Hexagonal Ag6NiO4 from first principles

The starting structure is that of Na6MnO4 (P63mc), with Mn replaced by Ni, and Na replaced by Ag.

Method
VASP relaxed the atoms and the lattice in PBE+U, with PBE PAW potentials (O, Ni_pv, Ag), a 520 eV cutoff, Gaussian smearing of 0.05 eV, U = 6.2 eV on Ni d and 3×3×4 k-points along the computed cell's own vectors. r2SCAN was run once at that geometry, with no U, from the same starting spins. The spins are collinear and spin–orbit coupling is left out, so no moment has an orbital part. An atom's moment is the part within a sphere round it, so the atoms' moments needn't add up to the cell's. In a test, such moments on V to Ni lay typically 0.2 to 0.4 μB from measured ordered moments. In a test, a search of spin orders like the one below ended with antiparallel spins for three in four known antiferromagnets, and with parallel ones for seven in eight ferromagnets.

Computing times, on virtual CPUs of a shared Intel Xeon server
Method | k-points | Work | Runs | Total CPU time
PBE+U (VASP) | 3×3×4 | 1 cell of 22 atoms, relaxed | 24 | 11 h
r2SCAN (VASP) | 3×3×4 | 1 cell of 22 atoms, fixed geometry | 1 | 58 min
A total includes any relaxation, mostly from another method's geometry, and further runs for band edges, spin states, other properties or references, whose cells and meshes can differ.

A machine-learned potential finds that the relaxed structure, once disturbed, distorts and gains about 70 meV per atom or more. In a metal, r2SCAN tends to overstate moments. The PBE+U formation energy is against the pure elements, each relaxed by the same method but with no U on Ni. It includes the fitted corrections of Wang et al. (2021) that the Materials Project uses: −0.687 eV for each O and −2.541 eV for each Ni. In a test on known compounds, such values lay typically 0.05 eV per atom from measured enthalpies, and over 0.18 in one case of ten. It doesn't show whether the crystal is stable against other compounds.

Results
Property | Method and value
Net spin moment of the 22-atom cell | PBE+U gives 0.00 μB, r2SCAN gives 0.00 μB
Formation energy | PBE+U gives −0.239 eV/atom
Volume | PBE+U gives 14.86 Å³ per atom

In PBE+U the state given has antiparallel spins that cancel, and no gap or one of under 0.1 eV. Its spins started with sizes of 3 μB on Ni. The crystal was first relaxed from a start with parallel spins, and one other pattern of signs was then tried at that geometry. That lay 22 meV per atom of Ni below the first state, so it was relaxed in its turn and is the one given. The first had parallel spins, with a net moment of 5.61 μB for this cell. An order that wasn't tried may lie lower. The relaxation kept the symmetry of the atoms and their starting spins. Any distortions of under 0.02 Å were then averaged out.

Structure
The crystal is hexagonal (P63mc). Its 22-atom cell in JSON:
{"lattice_angstrom": [[8.4035, 0.0, 0.0], [-4.2018, 7.2777, 0.0], [0.0, 0.0, 5.3465]], "species": ["O", "O", "O", "O", "O", "O", "O", "O", "Ni", "Ni", "Ag", "Ag", "Ag", "Ag", "Ag", "Ag", "Ag", "Ag", "Ag", "Ag", "Ag", "Ag"], "fractional": [[0.6667, 0.3333, 0.8521], [0.3333, 0.6667, 0.3521], [0.21, 0.79, 0.8108], [0.42, 0.21, 0.3108], [0.79, 0.58, 0.3108], [0.21, 0.42, 0.8108], [0.58, 0.79, 0.8108], [0.79, 0.21, 0.3108], [0.6667, 0.3333, 0.209], [0.3333, 0.6667, 0.709], [0.5266, 0.0532, 0.7158], [0.4734, 0.5266, 0.2158], [0.9468, 0.4734, 0.7158], [0.5266, 0.4734, 0.7158], [0.0532, 0.5266, 0.2158], [0.4734, 0.9468, 0.2158], [0.1114, 0.8886, 0.4841], [0.2228, 0.1114, 0.9841], [0.8886, 0.7772, 0.9841], [0.8886, 0.1114, 0.9841], [0.7772, 0.8886, 0.4841], [0.1114, 0.2228, 0.4841]]}

Spin moments in μB, in the same order of atoms:
PBE+U: 0.06 −0.06 −0.17 0.17 0.17 −0.17 −0.17 0.17 1.94 −1.94 −0.02 0.02 −0.02 −0.02 0.02 0.02 0.00 0.00 0.00 0.00 0.00 0.00
r2SCAN: 0.11 −0.11 −0.21 0.21 0.21 −0.21 −0.21 0.21 1.77 −1.77 −0.02 0.02 −0.02 −0.02 0.02 0.02 −0.01 0.01 0.01 0.01 −0.01 −0.01